Relaxed structures: TiTaNbC3

In TiTaNbC3, every Ti atom was replaced by V, Mo or Hf. Each began in the structure of TiTaNbC3, and the atoms and the lattice relaxed within its symmetry.

TiTaNbC3 (P-3m1), relaxed in r2SCAN (our DFT code):
{"group": "P-3m1", "cell": {"a": 3.133, "c": 15.317}, "sites": [["C", "2c", 0, 0, 0.2544], ["C", "2d", "1/3", "2/3", 0.4169], ["C", "2d", "1/3", "2/3", 0.9166], ["Nb", "2d", "1/3", "2/3", 0.1701], ["Ta", "1a", 0, 0, 0], ["Ta", "1b", 0, 0, 0.5], ["Ti", "2d", "1/3", "2/3", 0.6659]]}

TiTaNbC3 (P-3m1), relaxed in LDA (GPAW):
{"group": "P-3m1", "cell": {"a": 3.092, "c": 15.101}, "sites": [["C", "2c", 0, 0, 0.2544], ["C", "2d", "1/3", "2/3", 0.4164], ["C", "2d", "1/3", "2/3", 0.916], ["Nb", "2d", "1/3", "2/3", 0.1702], ["Ta", "1a", 0, 0, 0], ["Ta", "1b", 0, 0, 0.5], ["Ti", "2d", "1/3", "2/3", 0.6658]]}

TiTaNbC3 (P-3m1), relaxed in MS-B86bl (VASP):
{"group": "P-3m1", "cell": {"a": 3.131, "c": 15.326}, "sites": [["C", "2c", 0, 0, 0.254], ["C", "2d", "1/3", "2/3", 0.4164], ["C", "2d", "1/3", "2/3", 0.9164], ["Nb", "2d", "1/3", "2/3", 0.1695], ["Ta", "1a", 0, 0, 0], ["Ta", "1b", 0, 0, 0.5], ["Ti", "2d", "1/3", "2/3", 0.6658]]}

TiTaNbC3 (P-3m1), relaxed in r2SCAN+rVV10 (our DFT code):
{"group": "P-3m1", "cell": {"a": 3.128, "c": 15.292}, "sites": [["C", "2c", 0, 0, 0.2545], ["C", "2d", "1/3", "2/3", 0.4168], ["C", "2d", "1/3", "2/3", 0.9165], ["Nb", "2d", "1/3", "2/3", 0.1701], ["Ta", "1a", 0, 0, 0], ["Ta", "1b", 0, 0, 0.5], ["Ti", "2d", "1/3", "2/3", 0.6658]]}

TiTaNbC3 (P-3m1), relaxed in HSE06 (our DFT code):
{"group": "P-3m1", "cell": {"a": 3.119, "c": 15.228}, "sites": [["C", "2c", 0, 0, 0.2546], ["C", "2d", "1/3", "2/3", 0.4164], ["C", "2d", "1/3", "2/3", 0.9162], ["Nb", "2d", "1/3", "2/3", 0.1701], ["Ta", "1a", 0, 0, 0], ["Ta", "1b", 0, 0, 0.5], ["Ti", "2d", "1/3", "2/3", 0.6663]]}

TiTaNbC3 (P-3m1), relaxed in BLYP (SIESTA):
{"group": "P-3m1", "cell": {"a": 3.18, "c": 15.541}, "sites": [["C", "2c", 0, 0, 0.2544], ["C", "2d", "1/3", "2/3", 0.4172], ["C", "2d", "1/3", "2/3", 0.917], ["Nb", "2d", "1/3", "2/3", 0.1702], ["Ta", "1a", 0, 0, 0], ["Ta", "1b", 0, 0, 0.5], ["Ti", "2d", "1/3", "2/3", 0.6663]]}

VTaNbC3 (P-3m1), relaxed in r2SCAN (our DFT code):
{"group": "P-3m1", "cell": {"a": 3.103, "c": 15.065}, "sites": [["C", "2c", 0, 0, 0.2607], ["C", "2d", "1/3", "2/3", 0.4152], ["C", "2d", "1/3", "2/3", 0.9141], ["Nb", "2d", "1/3", "2/3", 0.1748], ["Ta", "1a", 0, 0, 0], ["Ta", "1b", 0, 0, 0.5], ["V", "2d", "1/3", "2/3", 0.6642]]}

VTaNbC3 (P-3m1), relaxed in PBEsol (our DFT code):
{"group": "P-3m1", "cell": {"a": 3.083, "c": 14.964}, "sites": [["C", "2c", 0, 0, 0.2613], ["C", "2d", "1/3", "2/3", 0.4145], ["C", "2d", "1/3", "2/3", 0.9136], ["Nb", "2d", "1/3", "2/3", 0.1748], ["Ta", "1a", 0, 0, 0], ["Ta", "1b", 0, 0, 0.5], ["V", "2d", "1/3", "2/3", 0.664]]}

VTaNbC3 (P-3m1), relaxed in LDA (GPAW):
{"group": "P-3m1", "cell": {"a": 3.063, "c": 14.858}, "sites": [["C", "2c", 0, 0, 0.2609], ["C", "2d", "1/3", "2/3", 0.4145], ["C", "2d", "1/3", "2/3", 0.9134], ["Nb", "2d", "1/3", "2/3", 0.1748], ["Ta", "1a", 0, 0, 0], ["Ta", "1b", 0, 0, 0.5], ["V", "2d", "1/3", "2/3", 0.6641]]}

VTaNbC3 (P-3m1), relaxed in MS-B86bl (VASP):
{"group": "P-3m1", "cell": {"a": 3.1, "c": 15.063}, "sites": [["C", "2c", 0, 0, 0.2605], ["C", "2d", "1/3", "2/3", 0.4147], ["C", "2d", "1/3", "2/3", 0.9139], ["Nb", "2d", "1/3", "2/3", 0.1742], ["Ta", "1a", 0, 0, 0], ["Ta", "1b", 0, 0, 0.5], ["V", "2d", "1/3", "2/3", 0.6643]]}

VTaNbC3 (P-3m1), relaxed in r2SCAN+rVV10 (our DFT code):
{"group": "P-3m1", "cell": {"a": 3.098, "c": 15.038}, "sites": [["C", "2c", 0, 0, 0.2608], ["C", "2d", "1/3", "2/3", 0.4151], ["C", "2d", "1/3", "2/3", 0.914], ["Nb", "2d", "1/3", "2/3", 0.1748], ["Ta", "1a", 0, 0, 0], ["Ta", "1b", 0, 0, 0.5], ["V", "2d", "1/3", "2/3", 0.6641]]}

VTaNbC3 (P-3m1), relaxed in HSE06 (our DFT code):
{"group": "P-3m1", "cell": {"a": 3.082, "c": 14.986}, "sites": [["C", "2c", 0, 0, 0.261], ["C", "2d", "1/3", "2/3", 0.4145], ["C", "2d", "1/3", "2/3", 0.9133], ["Nb", "2d", "1/3", "2/3", 0.1749], ["Ta", "1a", 0, 0, 0], ["Ta", "1b", 0, 0, 0.5], ["V", "2d", "1/3", "2/3", 0.664]]}

MoTaNbC3 (P-3m1), unstable to distortion according to a learned potential, relaxed in PBEsol (our DFT code):
{"group": "P-3m1", "cell": {"a": 3.12, "c": 15.225}, "sites": [["C", "2c", 0, 0, 0.254], ["C", "2d", "1/3", "2/3", 0.4172], ["C", "2d", "1/3", "2/3", 0.9158], ["Mo", "2d", "1/3", "2/3", 0.6654], ["Nb", "2d", "1/3", "2/3", 0.1694], ["Ta", "1a", 0, 0, 0], ["Ta", "1b", 0, 0, 0.5]]}

MoTaNbC3 (P-3m1), unstable to distortion according to a learned potential, relaxed in LDA (GPAW):
{"group": "P-3m1", "cell": {"a": 3.098, "c": 15.118}, "sites": [["C", "2c", 0, 0, 0.2539], ["C", "2d", "1/3", "2/3", 0.417], ["C", "2d", "1/3", "2/3", 0.9156], ["Mo", "2d", "1/3", "2/3", 0.6654], ["Nb", "2d", "1/3", "2/3", 0.1694], ["Ta", "1a", 0, 0, 0], ["Ta", "1b", 0, 0, 0.5]]}

MoTaNbC3 (P-3m1), unstable to distortion according to a learned potential, relaxed in MS-B86bl (VASP):
{"group": "P-3m1", "cell": {"a": 3.136, "c": 15.305}, "sites": [["C", "2c", 0, 0, 0.2536], ["C", "2d", "1/3", "2/3", 0.4176], ["C", "2d", "1/3", "2/3", 0.9159], ["Mo", "2d", "1/3", "2/3", 0.6655], ["Nb", "2d", "1/3", "2/3", 0.1694], ["Ta", "1a", 0, 0, 0], ["Ta", "1b", 0, 0, 0.5]]}

MoTaNbC3 (P-3m1), unstable to distortion according to a learned potential, relaxed in r2SCAN+rVV10 (our DFT code):
{"group": "P-3m1", "cell": {"a": 3.135, "c": 15.293}, "sites": [["C", "2c", 0, 0, 0.2537], ["C", "2d", "1/3", "2/3", 0.4178], ["C", "2d", "1/3", "2/3", 0.9161], ["Mo", "2d", "1/3", "2/3", 0.6654], ["Nb", "2d", "1/3", "2/3", 0.1695], ["Ta", "1a", 0, 0, 0], ["Ta", "1b", 0, 0, 0.5]]}

MoTaNbC3 (P-3m1), unstable to distortion according to a learned potential, relaxed in HSE06 (our DFT code):
{"group": "P-3m1", "cell": {"a": 3.126, "c": 15.191}, "sites": [["C", "2c", 0, 0, 0.2538], ["C", "2d", "1/3", "2/3", 0.4176], ["C", "2d", "1/3", "2/3", 0.9153], ["Mo", "2d", "1/3", "2/3", 0.6654], ["Nb", "2d", "1/3", "2/3", 0.1704], ["Ta", "1a", 0, 0, 0], ["Ta", "1b", 0, 0, 0.5]]}

HfTaNbC3 (P-3m1), relaxed in r2SCAN (our DFT code):
{"group": "P-3m1", "cell": {"a": 3.195, "c": 15.706}, "sites": [["C", "2c", 0, 0, 0.2454], ["C", "2d", "1/3", "2/3", 0.4191], ["C", "2d", "1/3", "2/3", 0.9197], ["Hf", "2d", "1/3", "2/3", 0.6685], ["Nb", "2d", "1/3", "2/3", 0.1634], ["Ta", "1a", 0, 0, 0], ["Ta", "1b", 0, 0, 0.5]]}

HfTaNbC3 (P-3m1), relaxed in PBEsol (our DFT code):
{"group": "P-3m1", "cell": {"a": 3.175, "c": 15.604}, "sites": [["C", "2c", 0, 0, 0.2451], ["C", "2d", "1/3", "2/3", 0.419], ["C", "2d", "1/3", "2/3", 0.9194], ["Hf", "2d", "1/3", "2/3", 0.6686], ["Nb", "2d", "1/3", "2/3", 0.1634], ["Ta", "1a", 0, 0, 0], ["Ta", "1b", 0, 0, 0.5]]}

HfTaNbC3 (P-3m1), relaxed in LDA (GPAW):
{"group": "P-3m1", "cell": {"a": 3.154, "c": 15.502}, "sites": [["C", "2c", 0, 0, 0.2447], ["C", "2d", "1/3", "2/3", 0.4191], ["C", "2d", "1/3", "2/3", 0.9193], ["Hf", "2d", "1/3", "2/3", 0.6687], ["Nb", "2d", "1/3", "2/3", 0.1632], ["Ta", "1a", 0, 0, 0], ["Ta", "1b", 0, 0, 0.5]]}

HfTaNbC3 (P-3m1), relaxed in MS-B86bl (VASP):
{"group": "P-3m1", "cell": {"a": 3.189, "c": 15.686}, "sites": [["C", "2c", 0, 0, 0.2454], ["C", "2d", "1/3", "2/3", 0.4188], ["C", "2d", "1/3", "2/3", 0.9194], ["Hf", "2d", "1/3", "2/3", 0.6684], ["Nb", "2d", "1/3", "2/3", 0.1633], ["Ta", "1a", 0, 0, 0], ["Ta", "1b", 0, 0, 0.5]]}

HfTaNbC3 (P-3m1), relaxed in r2SCAN+rVV10 (our DFT code):
{"group": "P-3m1", "cell": {"a": 3.189, "c": 15.676}, "sites": [["C", "2c", 0, 0, 0.2455], ["C", "2d", "1/3", "2/3", 0.4191], ["C", "2d", "1/3", "2/3", 0.9196], ["Hf", "2d", "1/3", "2/3", 0.6684], ["Nb", "2d", "1/3", "2/3", 0.1635], ["Ta", "1a", 0, 0, 0], ["Ta", "1b", 0, 0, 0.5]]}

HfTaNbC3 (P-3m1), relaxed in HSE06 (our DFT code):
{"group": "P-3m1", "cell": {"a": 3.185, "c": 15.649}, "sites": [["C", "2c", 0, 0, 0.2444], ["C", "2d", "1/3", "2/3", 0.4192], ["C", "2d", "1/3", "2/3", 0.9195], ["Hf", "2d", "1/3", "2/3", 0.6691], ["Nb", "2d", "1/3", "2/3", 0.163], ["Ta", "1a", 0, 0, 0], ["Ta", "1b", 0, 0, 0.5]]}

HfTaNbC3 (P-3m1), relaxed in BLYP (SIESTA):
{"group": "P-3m1", "cell": {"a": 3.241, "c": 15.925}, "sites": [["C", "2c", 0, 0, 0.2457], ["C", "2d", "1/3", "2/3", 0.4192], ["C", "2d", "1/3", "2/3", 0.9199], ["Hf", "2d", "1/3", "2/3", 0.6687], ["Nb", "2d", "1/3", "2/3", 0.1636], ["Ta", "1a", 0, 0, 0], ["Ta", "1b", 0, 0, 0.5]]}

VTaNbC3 (P-3m1), held on the lattice of TiTaNbC3, relaxed in r2SCAN (our DFT code):
{"group": "P-3m1", "cell": {"a": 3.133, "c": 15.319}, "sites": [["C", "2c", 0, 0, 0.2601], ["C", "2d", "1/3", "2/3", 0.4157], ["C", "2d", "1/3", "2/3", 0.9144], ["Nb", "2d", "1/3", "2/3", 0.1745], ["Ta", "1a", 0, 0, 0], ["Ta", "1b", 0, 0, 0.5], ["V", "2d", "1/3", "2/3", 0.6645]]}

VTaNbC3 (P-3m1), held on the lattice of TiTaNbC3, relaxed in PBEsol (our DFT code):
{"group": "P-3m1", "cell": {"a": 3.113, "c": 15.208}, "sites": [["C", "2c", 0, 0, 0.2606], ["C", "2d", "1/3", "2/3", 0.4149], ["C", "2d", "1/3", "2/3", 0.9139], ["Nb", "2d", "1/3", "2/3", 0.1745], ["Ta", "1a", 0, 0, 0], ["Ta", "1b", 0, 0, 0.5], ["V", "2d", "1/3", "2/3", 0.6642]]}

VTaNbC3 (P-3m1), held on the lattice of TiTaNbC3, relaxed in LDA (GPAW):
{"group": "P-3m1", "cell": {"a": 3.092, "c": 15.101}, "sites": [["C", "2c", 0, 0, 0.2603], ["C", "2d", "1/3", "2/3", 0.4149], ["C", "2d", "1/3", "2/3", 0.9137], ["Nb", "2d", "1/3", "2/3", 0.1745], ["Ta", "1a", 0, 0, 0], ["Ta", "1b", 0, 0, 0.5], ["V", "2d", "1/3", "2/3", 0.6643]]}

VTaNbC3 (P-3m1), held on the lattice of TiTaNbC3, relaxed in MS-B86bl (VASP):
{"group": "P-3m1", "cell": {"a": 3.131, "c": 15.325}, "sites": [["C", "2c", 0, 0, 0.26], ["C", "2d", "1/3", "2/3", 0.4152], ["C", "2d", "1/3", "2/3", 0.9142], ["Nb", "2d", "1/3", "2/3", 0.174], ["Ta", "1a", 0, 0, 0], ["Ta", "1b", 0, 0, 0.5], ["V", "2d", "1/3", "2/3", 0.6642]]}

VTaNbC3 (P-3m1), held on the lattice of TiTaNbC3, relaxed in r2SCAN+rVV10 (our DFT code):
{"group": "P-3m1", "cell": {"a": 3.128, "c": 15.292}, "sites": [["C", "2c", 0, 0, 0.2602], ["C", "2d", "1/3", "2/3", 0.4156], ["C", "2d", "1/3", "2/3", 0.9144], ["Nb", "2d", "1/3", "2/3", 0.1745], ["Ta", "1a", 0, 0, 0], ["Ta", "1b", 0, 0, 0.5], ["V", "2d", "1/3", "2/3", 0.6644]]}

VTaNbC3 (P-3m1), held on the lattice of TiTaNbC3, relaxed in HSE06 (our DFT code):
{"group": "P-3m1", "cell": {"a": 3.119, "c": 15.226}, "sites": [["C", "2c", 0, 0, 0.2604], ["C", "2d", "1/3", "2/3", 0.415], ["C", "2d", "1/3", "2/3", 0.9136], ["Nb", "2d", "1/3", "2/3", 0.1747], ["Ta", "1a", 0, 0, 0], ["Ta", "1b", 0, 0, 0.5], ["V", "2d", "1/3", "2/3", 0.6642]]}
